Relaxed structures: Mg2AgZn

One point defect at a time was put into Mg2AgZn: Zn-on-Mg antisite; Mg-on-Zn antisite; Mg-on-Ag antisite. The perfect cell has 32 atoms. Its lattice was held, and the atoms relaxed.

A neutral Zn-on-Mg antisite in Mg2AgZn (Fm-3m), 32-atom cell, relaxed in PBE:
{"group": "F-43m", "cell": {"a": 13.278}, "sites": [["Ag", "16e", 0.1253, 0.1253, 0.3747], ["Ag", "16e", 0.1273, 0.1273, 0.8727], ["Mg", "4a", 0, 0, 0], ["Mg", "4b", 0, 0, 0.5], ["Mg", "4c", 0.25, 0.25, 0.25], ["Mg", "24f", 0, 0, 0.2501], ["Mg", "24g", 0.0006, 0.25, 0.25], ["Zn", "4d", 0.25, 0.25, 0.75], ["Zn", "16e", 0.1251, 0.1251, 0.1251], ["Zn", "16e", 0.1284, 0.1284, 0.6284]]}

A neutral Mg-on-Zn antisite in Mg2AgZn (Fm-3m), 32-atom cell, relaxed in PBE:
{"group": "Fm-3m", "cell": {"a": 13.278}, "sites": [["Ag", "8c", 0.25, 0.25, 0.25], ["Ag", "24e", 0, 0, 0.2445], ["Mg", "4a", 0, 0, 0], ["Mg", "32f", 0.1239, 0.1239, 0.3761], ["Mg", "32f", 0.129, 0.129, 0.129], ["Zn", "4b", 0, 0, 0.5], ["Zn", "24d", 0, 0.25, 0.25]]}

A neutral Mg-on-Ag antisite in Mg2AgZn (Fm-3m), 32-atom cell, relaxed in PBE:
{"group": "Fm-3m", "cell": {"a": 13.278}, "sites": [["Ag", "4a", 0, 0, 0], ["Ag", "24d", 0, 0.25, 0.25], ["Mg", "4b", 0, 0, 0.5], ["Mg", "32f", 0.124, 0.124, 0.124], ["Mg", "32f", 0.1289, 0.1289, 0.3711], ["Zn", "8c", 0.25, 0.25, 0.25], ["Zn", "24e", 0, 0, 0.2558]]}
